Crystal record: In2GeBi2 (C2/m)

In2GeBi2 was built from In2SnBi2 (C2/m) by replacing Sn by Ge.

Method
Our DFT code relaxed the cell in PBEsol, with our DFT code's soft PAW datasets, plane waves to 420 eV, Gaussian smearing of 0.1 eV. A copy was also relaxed with the hybrid HSE06 (our DFT code) and the machine-learned potential PET-OMat-S.

Computing times, on virtual CPUs of a shared AMD EPYC server
Method | k-points | One run
PBEsol (our DFT code) | 6×6×3 | 54 s on 1 CPU
mBEEF (VASP) | 6×6×3 | not given
r2SCAN (our DFT code) | 6×6×3 | 45 s on 1 CPU
HSE06 (our DFT code) | 6×6×3 | 57 s on 6 CPUs
PET-OMat-S | n/a | under 1 s on 1 CPU
One run is the wall time to compute the 10-atom cell from scratch, at fixed geometry with those k-points, plus any analysis of its bands, orbitals and charges, which differs between methods.

A machine-learned potential finds that this structure, once disturbed, distorts and gains at least 19 meV per atom. HSE06 tends to make a metal's bands too wide and its moments too large, so a GGA is often nearer to measurement. The density of states is a broadened average over interpolated bands, and can be 20% or more from the value at the Fermi level itself.

Structure
data_In2GeBi2
_symmetry_space_group_name_H-M 'C2/m'
_symmetry_Int_Tables_number 12
_cell_length_a 9.274
_cell_length_b 5.417
_cell_length_c 11.212
_cell_angle_alpha 90
_cell_angle_beta 108.72
_cell_angle_gamma 90
loop_
_atom_site_label
_atom_site_fract_x
_atom_site_fract_y
_atom_site_fract_z
In1 0.0573 0 0.1607
In2 0.1505 0 0.4496
Ge1 0.241 0 0.723
Bi1 0.3388 0 0.0159
Bi2 0.4466 0 0.3307

Properties
Property | Method and value
Formation energy (eV/atom) | PBEsol gives 0.089, HSE06 gives 0.152, PET-OMat-S gives 0.139
Volume per atom (Å³) | PBEsol gives 26.67, HSE06 gives 27.53, PET-OMat-S gives 28.65
Density of states at E_F (states/eV per atom) | PBEsol gives 0.36, HSE06 gives 0.33
Highest phonon at Γ (cm⁻¹) | PBEsol gives 122, PET-OMat-S gives 110

It has no band gap in PBEsol. It has none in HSE06 either. With 8×8×4 k-points in place of 6×6×3, PBEsol gives a formation energy of 0.111 eV/atom and a density of states at E_F of 0.51 states/eV per atom.

Stability
At 0 K, PBEsol finds almost no stiffness against one strain. In PBEsol it is unstable against its elements.